Crystal record: HfTiS2Se2 (Pm)

The starting structure is that of HfSe2 (P-3m1), with half of the Hf replaced by Ti and half of the Se replaced by S in one ordered arrangement.

VASP relaxed the cell in PBE+D3(BJ), with PBE PAW potentials (S, Ti_sv, Se, Hf_pv), a 450 eV cutoff, Gaussian smearing of 0.1 eV.

Computing times, on virtual CPUs of a shared server
Method | k-points | One run
PBE+D3(BJ) (VASP) | 7×11×6 | 2.5 min on 2 CPUs
One run is the wall time to compute the 6-atom cell from scratch, at fixed geometry with those k-points, plus any analysis of its bands, orbitals and charges, which differs between methods.

The density of states is a broadened average over interpolated bands, and can be 20% or more from the value at the Fermi level itself. The orbitals' densities at the program's own Fermi level add up to more than the PBE+D3(BJ) density of states. Two such values in three are over 10% too low, and some by half. The formation energy's elemental references include the S8 molecule.

Formation energy (eV/atom): PBE+D3(BJ) gives −1.372
Volume per atom (Å³): PBE+D3(BJ) gives 21.22
Density of states at E_F (states/eV per atom): PBE+D3(BJ) gives 0.13

It has no band gap in PBE+D3(BJ).

data_HfTiS2Se2
_symmetry_space_group_name_H-M 'Pm'
_symmetry_Int_Tables_number 6
_cell_length_a 5.845
_cell_length_b 3.547
_cell_length_c 6.142
_cell_angle_alpha 90
_cell_angle_beta 90.68
_cell_angle_gamma 90
loop_
_atom_site_label
_atom_site_fract_x
_atom_site_fract_y
_atom_site_fract_z
S1 0.2409 0 0.3455
S2 0.7512 0.5 0.1729
Ti1 0.0056 0.5 0.4957
Se1 0.2732 0.5 0.8252
Se2 0.7338 0 0.6525
Hf1 0.9953 0 0.0081